Relaxed structures: Pb2ZrSnO6

In Pb2ZrSnO6 at 8 GPa, every Zr atom was replaced by Ti or Hf. Each began in the structure of Pb2ZrSnO6, and the atoms and the lattice relaxed at 8 GPa within its symmetry.

Pb2TiSnO6 (I4/m), at 8 GPa, relaxed in PBEsol (VASP):
{"group": "I4/m", "cell": {"a": 5.532, "c": 7.983}, "sites": [["O", "4e", 0, 0, 0.2562], ["O", "8h", 0.2019, 0.2852, 0.5], ["Pb", "4d", 0, 0.5, 0.25], ["Sn", "2a", 0, 0, 0], ["Ti", "2b", 0, 0, 0.5]]}

Pb2HfSnO6 (I4/m), at 8 GPa, relaxed in PBEsol (VASP) (doubtful):
{"group": "I4/m", "cell": {"a": 5.636, "c": 8.168}, "sites": [["Hf", "2b", 0, 0, 0.5], ["O", "4e", 0, 0, 0.2501], ["O", "8h", 0.198, 0.6986, 0], ["Pb", "4d", 0, 0.5, 0.25], ["Sn", "2a", 0, 0, 0]]}
